Relaxed structures: TaV5C4

Films of TaV5C4 with (100) faces were cut to different thicknesses. Each has the bulk's composition, and bare surfaces. Indices refer to the conventional cell of the ordered crystal (C2/m). The in-plane lattice was held at the bulk's, and all atoms relaxed.

TaV5C4 (C2/m), relaxed in PBEsol:
{"group": "C2/m", "cell": {"a": 12.749, "b": 2.943, "c": 5.888, "beta": 105.83}, "sites": [["C", "4i", 0.0069, 0.5, 0.2703], ["C", "4i", 0.1744, 0, 0.0965], ["Ta", "2a", 0, 0, 0], ["V", "2c", 0, 0, 0.5], ["V", "4i", 0.1649, 0.5, 0.853], ["V", "4i", 0.1722, 0.5, 0.3298]]}

The (100) surface of TaV5C4 (C2/m), 6.1 Å film, relaxed in r2SCAN:
10
Lattice="2.9586 0 0 0 5.9343 0 0 0 17.2777" pbc="T T F"
C 1.479 1.751 6.363
V 0 0.404 6.677
V 0 3.098 6.677
C 0 0.182 8.639
Ta 1.479 1.751 8.639
C 0 3.32 8.639
V 1.479 4.718 8.639
V 0 0.404 10.601
V 0 3.098 10.601
C 1.479 1.751 10.915

The (100) surface of TaV5C4 (C2/m), 6.1 Å film, relaxed in PBEsol:
10
Lattice="2.9435 0 0 0 5.8877 0 0 0 17.2777" pbc="T T F"
C 1.472 1.737 6.376
V 0 0.389 6.682
V 0 3.085 6.682
C 0 0.178 8.639
Ta 1.472 1.737 8.639
C 0 3.296 8.639
V 1.472 4.681 8.639
V 0 0.389 10.596
V 0 3.085 10.596
C 1.472 1.737 10.901

The (100) surface of TaV5C4 (C2/m), 12.3 Å film, relaxed in r2SCAN:
20
Lattice="2.9586 0 0 0 5.9343 0 0 0 23.4126" pbc="T T F"
C 1.479 1.69 6.364
V 0 3.047 6.617
V 0 0.348 6.68
C 0 3.321 8.552
C 0 0.171 8.683
Ta 1.479 1.738 8.654
V 1.479 4.711 8.731
V 0 3.188 10.664
V 0 0.382 10.762
C 1.479 1.781 10.786
C 0 3.471 12.627
V 1.479 2.065 12.748
V 1.479 4.871 12.65
V 0 0.542 14.681
C 1.479 5.081 14.729
Ta 0 3.514 14.758
C 1.479 1.932 14.861
V 1.479 4.905 16.732
V 1.479 2.205 16.795
C 0 3.563 17.048

The (100) surface of TaV5C4 (C2/m), 12.3 Å film, relaxed in PBEsol:
20
Lattice="2.9435 0 0 0 5.8877 0 0 0 23.4126" pbc="T T F"
C 1.472 1.701 6.389
V 0 3.058 6.645
V 0 0.356 6.701
C 0 3.312 8.581
C 0 0.184 8.693
Ta 1.472 1.742 8.66
V 1.472 4.689 8.733
V 0 3.171 10.668
V 0 0.383 10.751
C 1.472 1.769 10.785
C 0 3.442 12.628
V 1.472 2.041 12.744
V 1.472 4.828 12.662
V 0 0.522 14.68
C 1.472 5.027 14.719
C 1.472 1.9 14.832
Ta 0 3.469 14.753
V 1.472 4.855 16.712
V 1.472 2.153 16.768
C 0 3.511 17.024

The (100) surface of TaV5C4 (C2/m), 18.4 Å film, relaxed in r2SCAN:
30
Lattice="2.9586 0 0 0 5.9343 0 0 0 29.5475" pbc="T T F"
C 1.479 1.674 6.352
V 0 3.028 6.608
V 0 0.334 6.672
C 0 3.307 8.546
Ta 1.479 1.726 8.642
C 0 0.156 8.674
V 1.479 4.697 8.717
V 0 0.371 10.745
V 0 3.169 10.652
C 1.479 1.764 10.776
C 0 3.442 12.628
V 1.479 4.834 12.626
V 1.479 2.039 12.744
C 1.479 5.081 14.667
V 0 0.535 14.774
Ta 0 3.502 14.774
C 1.479 1.922 14.881
V 1.479 4.965 16.803
V 1.479 2.17 16.922
C 0 3.561 16.919
V 0 0.699 18.802
C 1.479 5.239 18.771
V 0 3.835 18.895
V 1.479 2.307 20.831
C 0 0.913 20.873
Ta 1.479 5.278 20.906
C 0 3.697 21.001
V 0 0.736 22.876
V 0 3.976 22.94
C 1.479 5.329 23.196

The (100) surface of TaV5C4 (C2/m), 18.4 Å film, relaxed in PBEsol:
30
Lattice="2.9435 0 0 0 5.8877 0 0 0 29.5475" pbc="T T F"
C 1.472 1.698 6.388
V 0 3.053 6.646
V 0 0.356 6.703
C 0 3.311 8.584
C 0 0.183 8.695
Ta 1.472 1.742 8.661
V 1.472 4.689 8.73
V 0 0.384 10.747
V 0 3.168 10.67
C 1.472 1.767 10.788
C 0 3.432 12.638
V 1.472 4.814 12.651
V 1.472 2.032 12.751
C 1.472 5.042 14.682
V 0 0.53 14.774
Ta 0 3.474 14.774
C 1.472 1.906 14.865
V 1.472 4.917 16.797
V 1.472 2.134 16.896
C 0 3.516 16.91
V 0 0.677 18.8
C 1.472 5.181 18.759
V 0 3.781 18.878
V 1.472 2.26 20.818
C 0 0.878 20.853
Ta 1.472 5.206 20.887
C 0 3.638 20.963
V 0 0.705 22.844
V 0 3.896 22.901
C 1.472 5.25 23.16
